Relaxed structures: Sn2ZnO3

Biaxial strain was applied to a sheet of Sn2ZnO3 in its plane. Positive strain is tensile. Only the atoms relaxed in the strained cells.

A sheet of Sn2ZnO3, +2% biaxial strain in its plane, relaxed in PBE:
12
Lattice="0 -11.6942 0 3.9469 0 0 0 0 15.4705" pbc="T T F"
Sn 2.96 -10.703 6.325
Sn 2.96 -6.824 6.673
O 2.96 -1.106 7.208
O 0.987 -10.779 7.462
O 2.96 -8.857 7.664
Zn 2.96 -3.047 7.667
O 0.987 -6.925 7.806
Zn 0.987 -1.041 7.803
O 2.96 -5.003 8.009
O 0.987 -2.982 8.263
Sn 0.987 -8.958 8.797
Sn 0.987 -5.079 9.145

A sheet of Sn2ZnO3, +4% biaxial strain in its plane, relaxed in PBE:
12
Lattice="0 -11.9235 0 4.0243 0 0 0 0 15.4705" pbc="T T F"
Sn 3.018 -10.939 6.417
Sn 3.018 -6.979 6.679
O 3.018 -1.11 7.334
O 1.006 -11.006 7.519
Zn 3.018 -3.099 7.641
O 3.018 -9.031 7.684
O 1.006 -7.061 7.786
Zn 1.006 -1.069 7.83
O 3.018 -5.086 7.952
O 1.006 -3.059 8.136
Sn 1.006 -9.113 8.791
Sn 1.006 -5.153 9.054
